Tetragonal MgAg2TiS4 from first principles

The starting structure is a calculated one from the Alexandria database (agm004785466).

We optimised the atoms and lattice with plane-wave r2SCAN in VASP, keeping the symmetry. For comparison we relaxed it with the hybrid HSE06 (VASP) and PBEsol (GPAW).

Computing times, on virtual CPUs of a shared Intel Xeon server
Method | k-points | One run
r2SCAN (VASP) | 6×6×6 | not given
r2SCAN (GPAW) | 6×6×6 | 12 min on 8 CPUs
PBEsol (GPAW) | 6×6×6 | 2.7 min on 2 CPUs
mBJ (VASP) | 6×6×6 | not given
HLE17 (VASP) | 6×6×6 | not given
RS-DDH (VASP) | 3×3×3 | not given
HSE06 (VASP) | 3×3×3 | not given
PBEsol+DMFT (w2dynamics) | 6×6×6 | not given
One run is the wall time to compute the 8-atom cell from scratch, at fixed geometry with those k-points, plus any analysis of its bands, orbitals and charges, which differs between methods. One run of RS-DDH (VASP) leaves out the run for its permittivity. Semilocal runs correct the energies, forces and stresses of HSE06 (VASP) for a coarse k-mesh, and a single run's time leaves them out. DMFT's k-points and times are for primitive cells, which can have fewer atoms, and one run covers its bands and all the iterations of its loop.

The formation energy's elemental references include the S8 molecule. The HSE06 k-mesh is coarse, which can put its gap about 0.05 eV off.

The crystal is tetragonal, I-4 (No. 82), with a = 5.741 Å, c = 10.991 Å. Its sites are Mg 2b (0, 0, 1/2); S 8g (0.221, 0.263, 0.3695); Ti 2c (0, 1/2, 1/4); Ag 2a (0, 0, 0), 2d (1/2, 0, 1/4). Mg has 4 S at 2.44 Å; Ti has 4 S at 2.28 Å; Ag has 4 S at 2.54 to 2.56 Å.

At 0 K, PBEsol finds no imaginary vibration at the zone centre.

Band gap (eV): r2SCAN gives 1.58, HSE06 gives 2.44, PBEsol gives 1.22
Formation energy (eV/atom): r2SCAN gives −1.007, HSE06 gives −0.961, PBEsol gives −0.838
Volume per atom (Å³): r2SCAN gives 22.64, HSE06 gives 22.83, PBEsol gives 21.96
Bulk modulus (GPa): r2SCAN gives 61, PBEsol gives 66
Harmonic-mean hole mass (m_e): r2SCAN gives 1.12, HSE06 gives 1.09, PBEsol gives 1.01
Shear modulus (GPa): r2SCAN gives 13, PBEsol gives 12

In r2SCAN the gap is indirect; the valence edge is mainly S p and Ag d; the conduction edge is mainly Ti d. HLE17 in the program VASP disagrees on the harmonic-mean hole mass, giving 1.41 m_e. Dynamical mean-field theory (PBEsol+DMFT in w2dynamics; U = 3.7 eV and J = 0.57 eV on Ti d; a static U of 3 eV on S p) describes the paramagnet at 600 K. Such results depend on U and J, and a gap is typically 0.6 eV off. The paramagnet is an insulator, whose states are 5% Ti d just below the gap and 77% just above. It has a gap of about 1.4 eV and no large unscreened d moment.